Computed properties of Sc3MoRu4 (P4/mmm)

This crystal was built from Sc3VRu4 (P4/mmm) by replacing V by Mo.

We optimised the atoms and lattice with plane-wave r2SCAN in our DFT code, keeping the symmetry. For comparison we relaxed it with the hybrid HSE06 (our DFT code), PBEsol (our DFT code) and the machine-learned potential SevenNet-0.

Computing times, on virtual CPUs of a shared AMD EPYC server
Method | k-points | One run
r2SCAN (our DFT code) | 12×12×3 | 49 s on 1 CPU
PBEsol (our DFT code) | 12×12×3 | 31 s on 1 CPU
LAK (VASP) | 12×12×3 | not given
HSE12 (our DFT code) | 10×10×3 | 49 s on 6 CPUs
HSE06 (our DFT code) | 10×10×3 | 56 s on 6 CPUs
SevenNet-0 | n/a | under 1 s on 1 CPU
One run is the wall time to compute the 8-atom cell from scratch, at fixed geometry with those k-points, plus any analysis of its bands, orbitals and charges, which differs between methods.

HSE06 tends to make a metal's bands too wide and its moments too large, so a GGA is often nearer to measurement. The density of states is a broadened average over interpolated bands, and can be 20% or more from the value at the Fermi level itself.

Tetragonal, P4/mmm (No. 123), with a = 3.148 Å, c = 12.805 Å
Sc 1a (0, 0, 0), 2g (0, 0, 0.2468)
Mo 1b (0, 0, 1/2)
Ru 2h (1/2, 1/2, 0.1277), 2h (1/2, 1/2, 0.3847)

Property | r2SCAN | HSE06 | PBEsol | SevenNet-0
Formation energy (eV/atom) | −0.462 | −0.565 | −0.392 | −0.484
Volume per atom (Å³) | 15.87 | 15.77 | 15.49 | 16.11
Bulk modulus (GPa) | n/a | 176 | 181 | 182
Density of states at E_F (states/eV per atom) | 0.46 | 0.35 | 0.52 | n/a
Shear modulus (GPa) | n/a | 89 | 80 | 43
Debye temperature from elasticity (K) | n/a | 432 | 411 | 304
Highest phonon at Γ (cm⁻¹) | n/a | n/a | 320 | 290

It has no band gap in r2SCAN, and the states at the Fermi level are mainly Ru d and Mo d. It has none in HSE12 or HSE06 either.

At 0 K, PBEsol finds an imaginary vibration in a supercell of 256 atoms, which may only come from too few k-points, though PBEsol in the program VASP finds no imaginary vibration at the zone centre.